Relaxed structures: Sc4O

Shear strain was applied to Sc4O between [001] and [010]. The strain is the decrease of the right angle between them, in hundredths of a radian. Only the atoms relaxed in the strained cells.

Sc4O (Cmce), relaxed in r2SCAN (VASP):
{"group": "Cmce", "cell": {"a": 6.489, "b": 11.539, "c": 5.213}, "sites": [["O", "4a", 0, 0, 0], ["Sc", "8e", 0.25, 0.072, 0.75], ["Sc", "8f", 0, 0.1651, 0.2266]]}

Sc4O (Cmce), +1.2% shear strain between [001] and [010], relaxed in r2SCAN (VASP):
{"group": "C2/m", "cell": {"a": 11.537, "b": 6.489, "c": 5.214, "beta": 90.69}, "sites": [["O", "2a", 0, 0, 0], ["O", "2d", 0, 0.5, 0.5], ["Sc", "4i", 0.1649, 0, 0.2282], ["Sc", "4i", 0.1652, 0.5, 0.2748], ["Sc", "8j", 0.0721, 0.2504, 0.7514]]}

Sc4O (Cmce), +1.2% shear strain between [001] and [010], relaxed in PBEsol (Quantum ESPRESSO):
{"group": "C2/m", "cell": {"a": 11.328, "b": 6.417, "c": 5.116, "beta": 90.69}, "sites": [["O", "2a", 0, 0, 0], ["O", "2d", 0, 0.5, 0.5], ["Sc", "4i", 0.1643, 0, 0.2356], ["Sc", "4i", 0.1644, 0.5, 0.2672], ["Sc", "8j", 0.073, 0.2502, 0.7512]]}

Sc4O (Cmce), +2.4% shear strain between [001] and [010], relaxed in r2SCAN (VASP):
{"group": "C2/m", "cell": {"a": 11.537, "b": 6.489, "c": 5.214, "beta": 91.38}, "sites": [["O", "2a", 0, 0, 0], ["O", "2d", 0, 0.5, 0.5], ["Sc", "4i", 0.1647, 0, 0.2298], ["Sc", "4i", 0.1653, 0.5, 0.2762], ["Sc", "8j", 0.0721, 0.2507, 0.7529]]}

Sc4O (Cmce), +2.4% shear strain between [001] and [010], relaxed in PBEsol (Quantum ESPRESSO):
{"group": "C2/m", "cell": {"a": 11.328, "b": 6.417, "c": 5.116, "beta": 91.38}, "sites": [["O", "2a", 0, 0, 0], ["O", "2d", 0, 0.5, 0.5], ["Sc", "4i", 0.1642, 0, 0.2371], ["Sc", "4i", 0.1644, 0.5, 0.2684], ["Sc", "8j", 0.073, 0.2504, 0.7525]]}

Sc4O (Cmce), +3.6% shear strain between [001] and [010], relaxed in r2SCAN (VASP):
{"group": "C2/m", "cell": {"a": 11.538, "b": 6.489, "c": 5.215, "beta": 92.06}, "sites": [["O", "2a", 0, 0, 0], ["O", "2d", 0, 0.5, 0.5], ["Sc", "4i", 0.1645, 0, 0.2316], ["Sc", "4i", 0.1653, 0.5, 0.2774], ["Sc", "8j", 0.0721, 0.2511, 0.7543]]}

Sc4O (Cmce), +3.6% shear strain between [001] and [010], relaxed in PBEsol (Quantum ESPRESSO):
{"group": "C2/m", "cell": {"a": 11.329, "b": 6.417, "c": 5.117, "beta": 92.06}, "sites": [["O", "2a", 0, 0, 0], ["O", "2d", 0, 0.5, 0.5], ["Sc", "4i", 0.164, 0, 0.2388], ["Sc", "4i", 0.1643, 0.5, 0.2697], ["Sc", "8j", 0.0731, 0.2506, 0.7537]]}
